Magnetic moments of Cs2Ti4Cr2O13 (C2/m)

The starting structure is that of Rb2Ti6O13 (C2/m), with the Ti on one of its sites replaced by Cr, and Rb replaced by Cs.

VASP relaxed the atoms and the lattice in PBE+U, with PBE PAW potentials (O, Ti_pv, Cr_pv, Cs_sv), a 520 eV cutoff, Gaussian smearing of 0.05 eV, U = 3.7 eV on Cr d and 6×6×3 k-points along the computed cell's own vectors. r2SCAN was run once at that geometry, with no U, from the same starting spins. Its potential for Cr has the 3p shell in the core. The spins are collinear and spin–orbit coupling is left out, so no moment has an orbital part. An atom's moment is the part within a sphere round it, so the atoms' moments needn't add up to the cell's. In a test, such moments on V to Ni lay typically 0.2 to 0.4 μB from measured ordered moments. In a test, a search of spin orders like the one below ended with antiparallel spins for three in four known antiferromagnets, and with parallel ones for seven in eight ferromagnets.

Computing times, on virtual CPUs of a shared Intel Xeon server
Method | k-points | Work | Runs | Total CPU time
PBE+U (VASP) | 6×6×3 | 1 cell of 21 atoms, relaxed | 5 | 3.3 h
r2SCAN (VASP) | 6×6×3 | 1 cell of 21 atoms, fixed geometry | 1 | 86 min
A total includes any relaxation, mostly from another method's geometry, and further runs for band edges, spin states, other properties or references, whose cells and meshes can differ.

The PBE+U formation energy is against the pure elements, each relaxed by the same method but with no U on Cr. It includes the fitted corrections of Wang et al. (2021) that the Materials Project uses: −0.687 eV for each O and −1.999 eV for each Cr. In a test on known compounds, such values lay typically 0.05 eV per atom from measured enthalpies, and over 0.18 in one case of ten. It doesn't show whether the crystal is stable against other compounds.

The crystal is monoclinic (C2/m). Its 21-atom cell in POSCAR format:
Cs2Ti4Cr2O13
1.0
0 -3.9604 0
-8.0583 1.9802 -0.017
1.6447 0 -8.9253
O Ti Cr Cs
13 4 2 2
Direct
0 0 0
0.7611 0.5222 0.7649
0.2389 0.4778 0.2351
0.915 0.83 0.7146
0.085 0.17 0.2854
0.703 0.4059 0.4176
0.297 0.5941 0.5824
0.8554 0.7108 0.3895
0.1446 0.2892 0.6105
0.6472 0.2945 0.1123
0.3528 0.7055 0.8877
0.828 0.656 0.086
0.172 0.344 0.914
0.8813 0.7626 0.9141
0.1187 0.2374 0.0859
0.8228 0.6456 0.5711
0.1772 0.3544 0.4289
0.7599 0.5198 0.2258
0.2401 0.4802 0.7742
0.5449 0.0898 0.7332
0.4551 0.9102 0.2668

Spin moments in μB, in the same order of atoms:
PBE+U: −0.02 −0.01 −0.01 −0.01 −0.01 −0.02 −0.02 −0.04 −0.04 −0.08 −0.08 −0.10 −0.10 0.05 0.05 0.02 0.02 2.20 2.20 0.00 0.00
r2SCAN: −0.02 0.02 0.02 −0.01 −0.01 −0.02 −0.02 −0.03 −0.03 −0.09 −0.09 −0.10 −0.10 0.07 0.07 0.03 0.03 2.12 2.12 0.00 0.00

Property | Method and value
Net spin moment of the 21-atom cell | PBE+U gives 4.00 μB, r2SCAN gives 4.00 μB
Formation energy | PBE+U gives −2.850 eV/atom
Volume | PBE+U gives 13.57 Å³ per atom

In PBE+U the state given has parallel spins, and a gap at the computed k-points. Its spins started with sizes of 0.6 μB on Ti and 4 μB on Cr. The crystal was first relaxed from a start with parallel spins, and one other pattern of signs was then tried at that geometry. The first state is the one given. The other had antiparallel spins that cancel, and lay 17 meV per atom of Cr above it. An order that wasn't tried may lie lower. The relaxation kept the symmetry of the atoms and their starting spins. Any distortions of under 0.02 Å were then averaged out.